Computed properties of Na2MnSnBr6 (R3)

The starting structure is a calculated one from the Alexandria database (agm004954843).

How was it computed?
The geometry is from HSE06 (our DFT code, 420 eV cutoff) under symmetry constraints. Single-point runs followed with PBEsol+SOC (VASP). Values from r2SCAN (our DFT code) follow a separate relaxation.

Computing times, on virtual CPUs of a shared AMD EPYC server
Method | k-points | One run
HSE06 (our DFT code) | 3×3×3 | 74 s on 2 CPUs
r2SCAN (our DFT code) | 4×4×4 | 85 s on 1 CPU
PBEsol+SOC (VASP) | 4×4×4 | not given
LAK (VASP) | 4×4×4 | not given
HLE17 (VASP) | 4×4×4 | not given
LC-ωPBE (our DFT code) | 3×3×3 | 2.1 min on 2 CPUs
PBEsol+DMFT (w2dynamics) | 6×6×6 | not given
One run is the wall time to compute the 10-atom cell from scratch, at fixed geometry with those k-points, plus any analysis of its bands, orbitals and charges, which differs between methods. Semilocal runs correct the energies, forces and stresses of HSE06 (our DFT code) and LC-ωPBE (our DFT code) for a coarse k-mesh, and a single run's time leaves them out. DMFT's k-points and times are for primitive cells, which can have fewer atoms, and one run covers its bands and all the iterations of its loop.

The formation energy's elemental references include the Br2 molecule and antiferromagnetic fcc Mn. The HSE06 k-mesh is coarse, which can put its gap about 0.05 eV off. Bulk Na2MnSnBr6 was computed with parallel spins. At its relaxed geometry under PBEsol, the lower of two antiparallel starts ends within 15 meV per magnetic atom, so the true order is left open.

Where are the atoms?
The crystal is trigonal (R3). Its primitive cell in extended XYZ format, in Å:
10
Lattice="3.6587 2.1123 6.5612 -3.6587 2.1123 6.5612 0 -4.2247 6.5612" pbc="T T T"
Na 0 0 19.679
Na 0 0 9.959
Mn 0 0 6.031
Br 2.68 0.044 11.208
Br -1.302 -2.343 11.208
Br -1.378 2.299 11.208
Br 1.152 -1.817 7.778
Br -2.15 -0.089 7.778
Br 0.998 1.906 7.778
Sn 0 0 15.812

What does the calculation predict?
Property | Method and value
Band gap (eV) | HSE06 gives 3.29, r2SCAN gives 2.51, PBEsol+SOC gives 1.56
Formation energy (eV/atom) | HSE06 gives −1.341, r2SCAN gives −1.424
Spin moment per atom (μB) | HSE06 gives 0.50, r2SCAN gives 0.50, PBEsol+SOC gives 0.50
Volume per atom (Å³) | HSE06 gives 30.42, r2SCAN gives 29.85

LC-ωPBE typically makes a semiconductor's gap 4.5 eV too wide. The hybrid LC-ωPBE in our DFT code disagrees on the band gap, giving 7.92 eV. Dynamical mean-field theory (PBEsol+DMFT in w2dynamics; U = 6.8 eV and J = 0.76 eV on Mn d; a static U of 3 eV on Br p) describes the paramagnet at 600 K. Such results depend on U and J, and a gap is typically 0.6 eV off. The paramagnet is an insulator, whose states are 4% Mn d just below the gap and 1% just above. It has a gap of about 3.2 eV and unscreened d moments of up to 4.9 μB.

What is known of its stability?
At 0 K, HSE06 finds no imaginary vibration at the zone centre.